Relaxed structures: LaIn3

In LaIn3, every In atom was replaced by Tl or Pb. Each began in the structure of LaIn3, and the atoms and the lattice relaxed within its symmetry.

LaIn3 (Pm-3m), relaxed in PBE (VASP):
{"group": "Pm-3m", "cell": {"a": 4.8}, "sites": [["In", "3c", 0, 0.5, 0.5], ["La", "1a", 0, 0, 0]]}

LaIn3 (Pm-3m), relaxed in PBE+D3 (GPAW):
{"group": "Pm-3m", "cell": {"a": 4.739}, "sites": [["In", "3c", 0, 0.5, 0.5], ["La", "1a", 0, 0, 0]]}

LaTl3 (Pm-3m), relaxed in PBE (VASP):
{"group": "Pm-3m", "cell": {"a": 4.902}, "sites": [["La", "1a", 0, 0, 0], ["Tl", "3c", 0, 0.5, 0.5]]}

LaTl3 (Pm-3m), relaxed in PBE+D3 (GPAW):
{"group": "Pm-3m", "cell": {"a": 4.824}, "sites": [["La", "1a", 0, 0, 0], ["Tl", "3c", 0, 0.5, 0.5]]}

LaTl3 (Pm-3m), relaxed in r2SCAN (GPAW):
{"group": "Pm-3m", "cell": {"a": 4.853}, "sites": [["La", "1a", 0, 0, 0], ["Tl", "3c", 0, 0.5, 0.5]]}

LaPb3 (Pm-3m), relaxed in PBE+D3 (GPAW):
{"group": "Pm-3m", "cell": {"a": 4.908}, "sites": [["La", "1a", 0, 0, 0], ["Pb", "3c", 0, 0.5, 0.5]]}

LaPb3 (Pm-3m), held on the lattice of LaIn3, relaxed in PBE (VASP):
{"group": "Pm-3m", "cell": {"a": 4.8}, "sites": [["La", "1a", 0, 0, 0], ["Pb", "3c", 0, 0.5, 0.5]]}

LaPb3 (Pm-3m), held on the lattice of LaIn3, relaxed in PBE+D3 (GPAW):
{"group": "Pm-3m", "cell": {"a": 4.739}, "sites": [["La", "1a", 0, 0, 0], ["Pb", "3c", 0, 0.5, 0.5]]}

LaPb3 (Pm-3m), held on the lattice of LaIn3, relaxed in r2SCAN (GPAW):
{"group": "Pm-3m", "cell": {"a": 4.762}, "sites": [["La", "1a", 0, 0, 0], ["Pb", "3c", 0, 0.5, 0.5]]}
